Tetragonal La2AsS from first principles

This crystal was modelled from La2AsSe (P4/mmm) by replacing Se by S.

We optimised the atoms and lattice with plane-wave r2SCAN in VASP, keeping the symmetry. For comparison we relaxed it with PBEsol (VASP).

Computing times, on virtual CPUs of a shared Intel Xeon server
Method | k-points | One run
r2SCAN (VASP) | 9×9×7 | 2.6 min on 1 CPU
PBEsol (VASP) | 9×9×7 | 57 s on 1 CPU
HSE06 (VASP) | 8×8×6 | 4.5 min on 16 CPUs
One run is the wall time to compute the 4-atom cell from scratch, at fixed geometry with those k-points, plus any analysis of its bands, orbitals and charges, which differs between methods. HSE06 (VASP) takes its exact exchange from every second k-point along each axis.

The formation energy's elemental references include the S8 molecule. The thermal expansion is from quasi-harmonic theory to first order, for the perfect crystal. Against 74 measured crystals, r2SCAN's mean coefficient was typically 10% off, and one time in ten 30% or more. PBEsol's was no worse, at 9% and 21%. The phonons were computed in supercells, with k-meshes of their own and a smearing of 0.3 eV. The learned potential's expansion is only a rough guide: typically 10% off PBEsol's, and at times a third or more. A metal's electrons add a small part, which the learned potential leaves out. Against 8 measured crystals, r2SCAN and PBEsol were typically about a fifth too low across the c axis, and a tenth off along it. The c axis is each cell's own axis of highest symmetry.

Tetragonal, P4/mmm (No. 123), with a = 4.277 Å, c = 6.043 Å
As 1b (0, 0, 1/2)
S 1c (1/2, 1/2, 0)
La 1a (0, 0, 0), 1d (1/2, 1/2, 1/2)

Property | Method and value
Formation energy (eV/atom) | r2SCAN gives −2.179, PBEsol gives −1.908
Volume per atom (Å³) | r2SCAN gives 27.63, PBEsol gives 26.54
Mean linear thermal expansion coefficient at 300 K (10⁻⁶/K) | r2SCAN gives 9.42, PBEsol gives 9.82
Thermal expansion coefficient across the c axis at 300 K (10⁻⁶/K) | r2SCAN gives 10.2, PBEsol gives 9.9

It has no band gap in r2SCAN, and the states at the Fermi level are mainly La d and La f. It has none in HSE06 either.

At 0 K, r2SCAN finds no imaginary vibration at the zone centre.